Trigonal Cu3TaS3Te from first principles

The starting structure is a calculated one, made by putting other elements into a structure from the Materials Project or the Crystallography Open Database and relaxing it with the learned potential PET-OMat.

How was it computed?
The geometry is from HSE06 (VASP, 500 eV cutoff) under symmetry constraints. Single-point runs followed with SCAN (GPAW). Values from r2SCAN (VASP) and the machine-learned potential MACE-MPA-0 follow a separate relaxation.

Computing times, on virtual CPUs of a shared Intel Xeon server
Method | k-points | One run
HSE06 (VASP) | 3×3×3 | not given
r2SCAN (VASP) | 5×5×5 | not given
SCAN (GPAW) | 5×5×5 | 72 s on 4 CPUs
SCAN+rVV10 (VASP) | 5×5×5 | not given
B3LYP (VASP) | 3×3×3 | not given
MACE-MPA-0 | n/a | under 1 s on 1 CPU
One run is the wall time to compute the 8-atom cell from scratch, at fixed geometry with those k-points, plus any analysis of its bands, orbitals and charges, which differs between methods. Semilocal runs correct the energies, forces and stresses of HSE06 (VASP) for a coarse k-mesh, and a single run's time leaves them out.

Spin-orbit coupling is left out of the properties listed below, though the crystal holds Te. The formation energy's elemental references include the S8 molecule. The HSE06 k-mesh is coarse, which can put its gap about 0.05 eV off.

Where are the atoms?
The crystal is trigonal (R3m). Its primitive cell in POSCAR format:
Cu3TaS3Te
1.0
2.3621 3.1461 -4.0913
-4.7242 3.1461 0
2.3621 3.1461 4.0913
S Cu Te Ta
3 3 1 1
Direct
0.9347 0.3898 0.9347
0.9347 0.9347 0.3898
0.3898 0.9347 0.9347
0.1637 0.6732 0.1637
0.1637 0.1637 0.6732
0.6732 0.1637 0.1637
0.4491 0.4491 0.4491
0.1702 0.1702 0.1702

What is known of its stability?
At 0 K, PBEsol in the program GPAW finds no imaginary vibration at the zone centre.

What does the calculation predict?
Property | HSE06 | r2SCAN | MACE-MPA-0 | SCAN
Band gap (eV) | 2.52 | 1.77 | n/a | 1.78
Formation energy (eV/atom) | −0.667 | −0.640 | −0.544 | n/a
Volume per atom (Å³) | 22.80 | 22.06 | 22.88 | n/a
Bulk modulus (GPa) | n/a | n/a | 32 | n/a
Harmonic-mean electron mass (m_e) | 1.098 | 1.156 | n/a | 1.137
Harmonic-mean hole mass (m_e) | 0.61 | 0.63 | n/a | 0.64

In HSE06 the gap is indirect.